Monoclinic InSbNb2O8 from first principles

This crystal was derived from BiNbO4 (C2/c) by replacing Bi by In, then replacing 50% of the In by Sb in an ordered pattern.

Method
VASP relaxed the cell in HSE06, with PBE PAW potentials (O, Nb_sv, In_d, Sb_GW), a 520 eV cutoff, Gaussian smearing of 0.02 eV, 25% exact exchange screened at 0.2 1/Å, and energies, forces and stresses corrected to twice the k-points along each axis by r2SCAN's change. A copy was also relaxed with r2SCAN (VASP) and the machine-learned potential MACE-MPA-0.

Computing times, on virtual CPUs of a shared Intel Xeon server
Method | k-points | One run
HSE06 (VASP) | 3×3×3 | 14 min on 16 CPUs
r2SCAN (VASP) | 6×6×7 | 4.4 min on 4 CPUs
MACE-MPA-0 | n/a | under 1 s on 1 CPU
One run is the wall time to compute the 12-atom cell from scratch, at fixed geometry with those k-points, plus any analysis of its bands, orbitals and charges, which differs between methods. Semilocal runs correct the energies, forces and stresses of HSE06 (VASP) for a coarse k-mesh, and a single run's time leaves them out.

Spin-orbit coupling is left out of the properties listed below, though the crystal holds Sb. The HSE06 k-mesh is coarse, which can put its gap about 0.05 eV off.

Properties
Property | Method and value
Band gap (eV) | HSE06 gives 2.21, r2SCAN gives 1.31
Formation energy (eV/atom) | HSE06 gives −2.186, r2SCAN gives −2.353, MACE-MPA-0 gives −2.197
Volume per atom (Å³) | HSE06 gives 12.09, r2SCAN gives 12.11, MACE-MPA-0 gives 12.68
Harmonic-mean electron mass (m_e) | r2SCAN gives 1.016

In HSE06 the gap is indirect.

Stability
At 0 K, MACE-MPA-0 finds it unstable against strain.

Structure
The crystal is monoclinic (C2). Its primitive cell in extended XYZ format, in Å:
12
Lattice="-2.4474 -2.4825 -5.5468 -2.4474 -2.4825 5.5468 -0.434 4.9049 0" pbc="T T T"
O -3.513 -0.061 -2.293
O -1.817 -0.05 2.306
O -2.033 2.453 -2.293
O -3.295 -2.463 2.306
O -3.726 -2.45 -0.457
O -1.736 2.402 0.346
O -1.385 -0.063 -0.457
O -3.81 -0.009 0.346
Nb -2.556 -1.256 1.053
Nb -2.773 1.196 -1.032
Sb -2.556 -1.256 -3.803
In -2.773 1.196 3.977